Relaxed structures: SrO2

Films of SrO2 with (100) faces were cut to different thicknesses. Each has the bulk's composition, and bare surfaces. The in-plane lattice was held at the bulk's, and all atoms relaxed.

The (100) surface of SrO2 (Cmcm), 5.2 Å film, relaxed in HSE06:
12
Lattice="4.8945 0 0 0 8.2597 0 0 0 17.0643" pbc="T T F"
O 1.224 2.951 6.66
O 3.671 5.309 6.66
Sr 3.671 2.872 7.299
Sr 1.224 5.388 7.299
O 1.224 3.103 8.135
O 3.671 5.156 8.135
O 3.671 1.027 8.929
O 1.224 7.233 8.929
Sr 1.224 1.258 9.766
Sr 3.671 7.002 9.766
O 3.671 1.179 10.405
O 1.224 7.081 10.405

The (100) surface of SrO2 (Cmcm), 5.2 Å film, relaxed in PBEsol:
12
Lattice="4.859 0 0 0 8.1502 0 0 0 17.0643" pbc="T T F"
O 1.215 2.912 6.637
O 3.644 5.239 6.637
Sr 3.644 2.819 7.284
Sr 1.215 5.331 7.284
O 1.215 3.059 8.126
O 3.644 5.091 8.126
O 3.644 1.016 8.938
O 1.215 7.134 8.938
Sr 1.215 1.256 9.78
Sr 3.644 6.894 9.78
O 3.644 1.164 10.427
O 1.215 6.987 10.427

The (100) surface of SrO2 (Cmcm), 5.2 Å film, relaxed in r2SCAN:
12
Lattice="4.893 0 0 0 8.2373 0 0 0 17.0643" pbc="T T F"
O 1.223 2.945 6.629
O 3.67 5.292 6.629
Sr 3.67 2.851 7.282
Sr 1.223 5.386 7.282
O 1.223 3.093 8.13
O 3.67 5.144 8.13
O 3.67 1.025 8.935
O 1.223 7.212 8.935
Sr 1.223 1.267 9.783
Sr 3.67 6.97 9.783
O 3.67 1.173 10.435
O 1.223 7.064 10.435

The (100) surface of SrO2 (Cmcm), 5.2 Å film, relaxed in r2SCAN+D3(BJ):
12
Lattice="4.8816 0 0 0 8.3536 0 0 0 17.0643" pbc="T T F"
O 1.22 2.996 6.666
O 3.661 5.358 6.666
Sr 3.661 2.911 7.313
Sr 1.22 5.443 7.313
O 1.22 3.152 8.166
O 3.661 5.202 8.166
O 3.661 1.025 8.899
O 1.22 7.329 8.899
Sr 1.22 1.266 9.751
Sr 3.661 7.088 9.751
O 3.661 1.181 10.399
O 1.22 7.172 10.399

The (100) surface of SrO2 (Cmcm), 7.7 Å film, relaxed in HSE06:
18
Lattice="4.8945 0 0 0 8.2597 0 0 0 19.6434" pbc="T T F"
O 1.224 2.966 6.603
O 3.671 5.293 6.603
Sr 3.671 2.878 7.292
Sr 1.224 5.382 7.292
O 1.224 3.085 8.081
O 3.671 5.174 8.081
O 3.671 1.118 9.084
O 1.224 7.142 9.084
Sr 1.224 1.324 9.822
Sr 3.671 6.936 9.822
O 3.671 1.118 10.559
O 1.224 7.142 10.559
O 1.224 3.085 11.563
O 3.671 5.174 11.563
Sr 3.671 2.878 12.351
Sr 1.224 5.382 12.351
O 1.224 2.966 13.04
O 3.671 5.293 13.04

The (100) surface of SrO2 (Cmcm), 7.7 Å film, relaxed in PBEsol:
18
Lattice="4.859 0 0 0 8.1502 0 0 0 19.6434" pbc="T T F"
O 1.215 2.93 6.585
O 3.644 5.22 6.585
Sr 3.644 2.823 7.281
Sr 1.215 5.327 7.281
O 1.215 3.043 8.076
O 3.644 5.107 8.076
O 3.644 1.104 9.078
O 1.215 7.046 9.078
Sr 1.215 1.321 9.822
Sr 3.644 6.829 9.822
O 3.644 1.104 10.566
O 1.215 7.046 10.566
O 1.215 3.043 11.567
O 3.644 5.107 11.567
Sr 3.644 2.823 12.363
Sr 1.215 5.327 12.363
O 1.215 2.93 13.058
O 3.644 5.22 13.058

The (100) surface of SrO2 (Cmcm), 7.7 Å film, relaxed in r2SCAN:
18
Lattice="4.893 0 0 0 8.2373 0 0 0 19.6434" pbc="T T F"
O 1.223 2.963 6.573
O 3.67 5.274 6.573
Sr 3.67 2.857 7.273
Sr 1.223 5.381 7.273
O 1.223 3.076 8.075
O 3.67 5.161 8.075
O 3.67 1.113 9.072
O 1.223 7.124 9.072
Sr 1.223 1.33 9.822
Sr 3.67 6.907 9.822
O 3.67 1.113 10.571
O 1.223 7.124 10.571
O 1.223 3.076 11.569
O 3.67 5.161 11.569
Sr 3.67 2.857 12.37
Sr 1.223 5.381 12.37
O 1.223 2.963 13.071
O 3.67 5.274 13.071

The (100) surface of SrO2 (Cmcm), 7.7 Å film, relaxed in r2SCAN+D3(BJ):
18
Lattice="4.8816 0 0 0 8.3536 0 0 0 19.6434" pbc="T T F"
O 1.22 3.014 6.634
O 3.661 5.34 6.634
Sr 3.661 2.917 7.33
Sr 1.22 5.436 7.33
O 1.22 3.134 8.136
O 3.661 5.22 8.136
O 3.661 1.118 9.072
O 1.22 7.236 9.072
Sr 1.22 1.326 9.822
Sr 3.661 7.028 9.822
O 3.661 1.118 10.571
O 1.22 7.236 10.571
O 1.22 3.134 11.508
O 3.661 5.22 11.508
Sr 3.661 2.917 12.314
Sr 1.22 5.436 12.314
O 1.22 3.014 13.01
O 3.661 5.34 13.01

The (100) surface of SrO2 (Cmcm), 10.3 Å film, relaxed in HSE06:
24
Lattice="4.8945 0 0 0 8.2597 0 0 0 22.2224" pbc="T T F"
O 1.224 2.963 6.628
O 3.671 5.297 6.628
Sr 3.671 2.873 7.296
Sr 1.224 5.386 7.296
O 1.224 3.095 8.104
O 3.671 5.164 8.104
O 3.671 1.091 9.041
O 1.224 7.169 9.041
Sr 1.224 1.318 9.828
Sr 3.671 6.942 9.828
O 3.671 1.135 10.514
O 1.224 7.125 10.514
O 1.224 2.995 11.709
O 3.671 5.265 11.709
Sr 3.671 2.812 12.394
Sr 1.224 5.448 12.394
O 1.224 3.039 13.181
O 3.671 5.221 13.181
O 3.671 1.034 14.118
O 1.224 7.225 14.118
Sr 1.224 1.256 14.927
Sr 3.671 7.003 14.927
O 3.671 1.167 15.594
O 1.224 7.093 15.594

The (100) surface of SrO2 (Cmcm), 10.3 Å film, relaxed in PBEsol:
24
Lattice="4.859 0 0 0 8.1502 0 0 0 22.2224" pbc="T T F"
O 1.215 2.926 6.607
O 3.644 5.224 6.607
Sr 3.644 2.82 7.282
Sr 1.215 5.331 7.282
O 1.215 3.053 8.097
O 3.644 5.097 8.097
O 3.644 1.077 9.038
O 1.215 7.074 9.038
Sr 1.215 1.317 9.829
Sr 3.644 6.834 9.829
O 3.644 1.119 10.523
O 1.215 7.031 10.523
O 1.215 2.956 11.699
O 3.644 5.194 11.699
Sr 3.644 2.758 12.393
Sr 1.215 5.392 12.393
O 1.215 2.999 13.185
O 3.644 5.152 13.185
O 3.644 1.022 14.126
O 1.215 7.128 14.126
Sr 1.215 1.256 14.94
Sr 3.644 6.895 14.94
O 3.644 1.149 15.616
O 1.215 7.001 15.616

The (100) surface of SrO2 (Cmcm), 10.3 Å film, relaxed in r2SCAN:
24
Lattice="4.893 0 0 0 8.2373 0 0 0 22.2224" pbc="T T F"
O 1.223 2.959 6.591
O 3.67 5.278 6.591
Sr 3.67 2.853 7.271
Sr 1.223 5.385 7.271
O 1.223 3.086 8.092
O 3.67 5.151 8.092
O 3.67 1.084 9.026
O 1.223 7.153 9.026
Sr 1.223 1.325 9.825
Sr 3.67 6.913 9.825
O 3.67 1.131 10.522
O 1.223 7.106 10.522
O 1.223 2.988 11.7
O 3.67 5.25 11.7
Sr 3.67 2.794 12.398
Sr 1.223 5.443 12.398
O 1.223 3.035 13.196
O 3.67 5.203 13.196
O 3.67 1.032 14.13
O 1.223 7.205 14.13
Sr 1.223 1.266 14.951
Sr 3.67 6.971 14.951
O 3.67 1.16 15.632
O 1.223 7.078 15.632

The (100) surface of SrO2 (Cmcm), 10.3 Å film, relaxed in r2SCAN+D3(BJ):
24
Lattice="4.8816 0 0 0 8.3536 0 0 0 22.2224" pbc="T T F"
O 1.22 3.009 6.688
O 3.661 5.345 6.688
Sr 3.661 2.913 7.362
Sr 1.22 5.44 7.362
O 1.22 3.145 8.189
O 3.661 5.209 8.189
O 3.661 1.086 9.051
O 1.22 7.268 9.051
Sr 1.22 1.318 9.853
Sr 3.661 7.036 9.853
O 3.661 1.14 10.547
O 1.22 7.214 10.547
O 1.22 3.037 11.675
O 3.661 5.317 11.675
Sr 3.661 2.859 12.369
Sr 1.22 5.495 12.369
O 1.22 3.091 13.171
O 3.661 5.263 13.171
O 3.661 1.032 14.033
O 1.22 7.322 14.033
Sr 1.22 1.263 14.86
Sr 3.661 7.09 14.86
O 3.661 1.168 15.534
O 1.22 7.186 15.534

The (100) surface of SrO2 (Cmcm), 12.9 Å film, relaxed in HSE06:
30
Lattice="4.8945 0 0 0 8.2597 0 0 0 24.8015" pbc="T T F"
O 1.224 2.965 6.619
O 3.671 5.294 6.619
Sr 3.671 2.874 7.295
Sr 1.224 5.385 7.295
O 1.224 3.092 8.096
O 3.671 5.167 8.096
O 3.671 1.101 9.059
O 1.224 7.159 9.059
Sr 1.224 1.322 9.825
Sr 3.671 6.938 9.825
O 3.671 1.123 10.533
O 1.224 7.137 10.533
O 1.224 3.022 11.665
O 3.671 5.238 11.665
Sr 3.671 2.816 12.401
Sr 1.224 5.444 12.401
O 1.224 3.022 13.137
O 3.671 5.238 13.137
O 3.671 1.123 14.269
O 1.224 7.137 14.269
Sr 1.224 1.322 14.976
Sr 3.671 6.938 14.976
O 3.671 1.101 15.742
O 1.224 7.159 15.742
O 1.224 3.092 16.706
O 3.671 5.167 16.706
Sr 3.671 2.874 17.506
Sr 1.224 5.385 17.506
O 1.224 2.965 18.182
O 3.671 5.294 18.182

The (100) surface of SrO2 (Cmcm), 12.9 Å film, relaxed in PBEsol:
30
Lattice="4.859 0 0 0 8.1502 0 0 0 24.8015" pbc="T T F"
O 1.215 2.931 6.597
O 3.644 5.22 6.597
Sr 3.644 2.821 7.281
Sr 1.215 5.329 7.281
O 1.215 3.049 8.088
O 3.644 5.101 8.088
O 3.644 1.086 9.053
O 1.215 7.064 9.053
Sr 1.215 1.32 9.825
Sr 3.644 6.83 9.825
O 3.644 1.107 10.54
O 1.215 7.043 10.54
O 1.215 2.985 11.659
O 3.644 5.165 11.659
Sr 3.644 2.761 12.401
Sr 1.215 5.389 12.401
O 1.215 2.985 13.143
O 3.644 5.165 13.143
O 3.644 1.107 14.262
O 1.215 7.043 14.262
Sr 1.215 1.32 14.976
Sr 3.644 6.83 14.976
O 3.644 1.086 15.749
O 1.215 7.064 15.749
O 1.215 3.049 16.714
O 3.644 5.101 16.714
Sr 3.644 2.821 17.521
Sr 1.215 5.329 17.521
O 1.215 2.931 18.205
O 3.644 5.22 18.205

The (100) surface of SrO2 (Cmcm), 12.9 Å film, relaxed in r2SCAN:
30
Lattice="4.893 0 0 0 8.2373 0 0 0 24.8015" pbc="T T F"
O 1.223 2.962 6.577
O 3.67 5.275 6.577
Sr 3.67 2.854 7.266
Sr 1.223 5.384 7.266
O 1.223 3.083 8.079
O 3.67 5.154 8.079
O 3.67 1.094 9.038
O 1.223 7.143 9.038
Sr 1.223 1.328 9.817
Sr 3.67 6.909 9.817
O 3.67 1.119 10.535
O 1.223 7.118 10.535
O 1.223 3.017 11.653
O 3.67 5.22 11.653
Sr 3.67 2.797 12.401
Sr 1.223 5.44 12.401
O 1.223 3.017 13.148
O 3.67 5.22 13.148
O 3.67 1.119 14.266
O 1.223 7.118 14.266
Sr 1.223 1.328 14.985
Sr 3.67 6.909 14.985
O 3.67 1.094 15.763
O 1.223 7.143 15.763
O 1.223 3.083 16.723
O 3.67 5.154 16.723
Sr 3.67 2.854 17.536
Sr 1.223 5.384 17.536
O 1.223 2.962 18.224
O 3.67 5.275 18.224

The (100) surface of SrO2 (Cmcm), 12.9 Å film, relaxed in r2SCAN+D3(BJ):
30
Lattice="4.8816 0 0 0 8.3536 0 0 0 24.8015" pbc="T T F"
O 1.22 3.012 6.705
O 3.661 5.342 6.705
Sr 3.661 2.915 7.389
Sr 1.22 5.439 7.389
O 1.22 3.141 8.207
O 3.661 5.213 8.207
O 3.661 1.098 9.098
O 1.22 7.256 9.098
Sr 1.22 1.322 9.878
Sr 3.661 7.032 9.878
O 3.661 1.125 10.596
O 1.22 7.229 10.596
O 1.22 3.07 11.653
O 3.661 5.284 11.653
Sr 3.661 2.864 12.401
Sr 1.22 5.49 12.401
O 1.22 3.07 13.149
O 3.661 5.284 13.149
O 3.661 1.125 14.206
O 1.22 7.229 14.206
Sr 1.22 1.322 14.924
Sr 3.661 7.032 14.924
O 3.661 1.098 15.703
O 1.22 7.256 15.703
O 1.22 3.141 16.595
O 3.661 5.213 16.595
Sr 3.661 2.915 17.413
Sr 1.22 5.439 17.413
O 1.22 3.012 18.096
O 3.661 5.342 18.096
